Relaxed structures: InB4P3Sb2

In InB4P3Sb2, a fraction x of the In atoms was replaced by Al. Every composition used one cell of 20 atoms with 2 of these sites, and the atoms and the lattice relaxed.

InB4P3Sb2 (Cm), relaxed in r2SCAN+rVV10 (VASP):
{"group": "Cm", "cell": {"a": 6.211, "b": 3.588, "c": 15.123, "beta": 97.82}, "sites": [["B", "2a", 0.1097, 0.5, 0.8283], ["B", "2a", 0.2914, 0.5, 0.3752], ["B", "2a", 0.3899, 0, 0.1702], ["B", "2a", 0.4998, 0.5, 0.9995], ["In", "2a", 0.2054, 0, 0.6155], ["P", "2a", 0.0663, 0.5, 0.6983], ["P", "2a", 0.347, 0, 0.0408], ["P", "2a", 0.4567, 0.5, 0.8692], ["Sb", "2a", 0.1425, 0, 0.4288], ["Sb", "2a", 0.2412, 0.5, 0.2241]]}

InB4P3Sb2 (Cm), relaxed in rev-vdW-DF2 (VASP):
{"group": "Cm", "cell": {"a": 6.224, "b": 3.594, "c": 15.198, "beta": 97.76}, "sites": [["B", "2a", 0.0001, 0, 0.0003], ["B", "2a", 0.1104, 0.5, 0.8304], ["B", "2a", 0.2092, 0, 0.6255], ["B", "2a", 0.3897, 0, 0.1708], ["In", "2a", 0.2943, 0.5, 0.3848], ["P", "2a", 0.0429, 0, 0.1304], ["P", "2a", 0.1531, 0.5, 0.9595], ["P", "2a", 0.4332, 0, 0.3005], ["Sb", "2a", 0.2591, 0, 0.7763], ["Sb", "2a", 0.3581, 0.5, 0.5717]]}

AlInB8P6Sb4 (Pm), relaxed in rev-vdW-DF2 (VASP):
{"group": "Pm", "cell": {"a": 6.184, "b": 3.573, "c": 15.034, "beta": 97.77}, "sites": [["Al", "1a", 0.7903, 0, 0.3753], ["B", "1a", 0.2039, 0, 0.6234], ["B", "1a", 0.3902, 0, 0.1732], ["B", "1a", 0.6108, 0, 0.8286], ["B", "1a", 0.9999, 0, 0.0024], ["B", "1b", 0.1103, 0.5, 0.8311], ["B", "1b", 0.5008, 0.5, 0.001], ["B", "1b", 0.7129, 0.5, 0.621], ["B", "1b", 0.8903, 0.5, 0.1753], ["In", "1b", 0.2958, 0.5, 0.3871], ["P", "1a", 0.0433, 0, 0.1342], ["P", "1a", 0.4453, 0, 0.3043], ["P", "1a", 0.6536, 0, 0.9593], ["P", "1b", 0.1531, 0.5, 0.9611], ["P", "1b", 0.5436, 0.5, 0.1324], ["P", "1b", 0.9249, 0.5, 0.3081], ["Sb", "1a", 0.2571, 0, 0.7754], ["Sb", "1a", 0.8545, 0, 0.5612], ["Sb", "1b", 0.3589, 0.5, 0.5723], ["Sb", "1b", 0.7606, 0.5, 0.7733]]}

AlB4P3Sb2 (R3m), relaxed in r2SCAN+rVV10 (VASP):
{"group": "R3m", "cell": {"a": 3.54, "c": 44.029}, "sites": [["Al", "3a", 0, 0, 0.7929], ["B", "3a", 0, 0, 0.0009], ["B", "3a", 0, 0, 0.2062], ["B", "3a", 0, 0, 0.3926], ["B", "3a", 0, 0, 0.6095], ["P", "3a", 0, 0, 0.0453], ["P", "3a", 0, 0, 0.4375], ["P", "3a", 0, 0, 0.6534], ["Sb", "3a", 0, 0, 0.2574], ["Sb", "3a", 0, 0, 0.8539]]}

AlB4P3Sb2 (started in R3m), relaxed in rev-vdW-DF2 (VASP):
{"group": "Cm", "cell": {"a": 6.151, "b": 3.552, "c": 14.872, "beta": 97.92}, "sites": [["Al", "2a", 0.2071, 0, 0.6214], ["B", "2a", 0.1075, 0.5, 0.8225], ["B", "2a", 0.2938, 0.5, 0.3811], ["B", "2a", 0.3903, 0, 0.1708], ["B", "2a", 0.499, 0.5, 0.9972], ["P", "2a", 0.0627, 0.5, 0.688], ["P", "2a", 0.3464, 0, 0.0392], ["P", "2a", 0.4547, 0.5, 0.864], ["Sb", "2a", 0.1462, 0, 0.4383], ["Sb", "2a", 0.2426, 0.5, 0.2276]]}
